Relaxed structures: Cu7Ni2Sn2Sb

In Cu7Ni2Sn2Sb, every Cu atom was replaced by Pd or Au. Each began in the structure of Cu7Ni2Sn2Sb, and the atoms and the lattice relaxed within its symmetry.

Pd7Ni2Sn2Sb (P-3m1), held on the lattice of Cu7Ni2Sn2Sb, relaxed in PBEsol (VASP):
{"group": "P-3m1", "cell": {"a": 4.243, "c": 10.465}, "sites": [["Ni", "2c", 0, 0, 0.2513], ["Pd", "1a", 0, 0, 0], ["Pd", "2d", "1/3", "2/3", 0.4219], ["Pd", "2d", "1/3", "2/3", 0.6763], ["Pd", "2d", "1/3", "2/3", 0.9217], ["Sb", "1b", 0, 0, 0.5], ["Sn", "2d", "1/3", "2/3", 0.1738]]}
